Relaxed structures: Ge2ZrTiO6

In Ge2ZrTiO6, every Ti atom was replaced by Si, Nb or Hf. Each began in the structure of Ge2ZrTiO6, and the atoms and the lattice relaxed within its symmetry.

Ge2ZrTiO6 (P4/mmm), unstable to distortion according to a learned potential, relaxed in LDA (VASP):
{"group": "P4/mmm", "cell": {"a": 3.964, "c": 7.838}, "sites": [["Ge", "2g", 0, 0, 0.2722], ["O", "2e", 0, 0.5, 0.5], ["O", "2f", 0, 0.5, 0], ["O", "2h", 0.5, 0.5, 0.2636], ["Ti", "1d", 0.5, 0.5, 0.5], ["Zr", "1c", 0.5, 0.5, 0]]}

Ge2ZrSiO6 (P4/mmm), unstable to distortion according to a learned potential, relaxed in LDA (VASP):
{"group": "P4/mmm", "cell": {"a": 3.92, "c": 7.418}, "sites": [["Ge", "2g", 0, 0, 0.2797], ["O", "2e", 0, 0.5, 0.5], ["O", "2f", 0, 0.5, 0], ["O", "2h", 0.5, 0.5, 0.2788], ["Si", "1d", 0.5, 0.5, 0.5], ["Zr", "1c", 0.5, 0.5, 0]]}

Ge2ZrNbO6 (P4/mmm), unstable to distortion according to a learned potential, relaxed in LDA (VASP):
{"group": "P4/mmm", "cell": {"a": 4.012, "c": 8.003}, "sites": [["Ge", "2g", 0, 0, 0.2383], ["Nb", "1d", 0.5, 0.5, 0.5], ["O", "2e", 0, 0.5, 0.5], ["O", "2f", 0, 0.5, 0], ["O", "2h", 0.5, 0.5, 0.2574], ["Zr", "1c", 0.5, 0.5, 0]]}

Ge2ZrHfO6 (P4/mmm), unstable to distortion according to a learned potential, relaxed in LDA (VASP):
{"group": "P4/mmm", "cell": {"a": 4.045, "c": 8.093}, "sites": [["Ge", "2g", 0, 0, 0.2523], ["Hf", "1d", 0.5, 0.5, 0.5], ["O", "2e", 0, 0.5, 0.5], ["O", "2f", 0, 0.5, 0], ["O", "2h", 0.5, 0.5, 0.2517], ["Zr", "1c", 0.5, 0.5, 0]]}

Ge2ZrHfO6 (P4/mmm), held on the lattice of Ge2ZrTiO6, relaxed in LDA (VASP):
{"group": "P4/mmm", "cell": {"a": 3.964, "c": 7.838}, "sites": [["Ge", "2g", 0, 0, 0.2512], ["Hf", "1d", 0.5, 0.5, 0.5], ["O", "2e", 0, 0.5, 0.5], ["O", "2f", 0, 0.5, 0], ["O", "2h", 0.5, 0.5, 0.2513], ["Zr", "1c", 0.5, 0.5, 0]]}
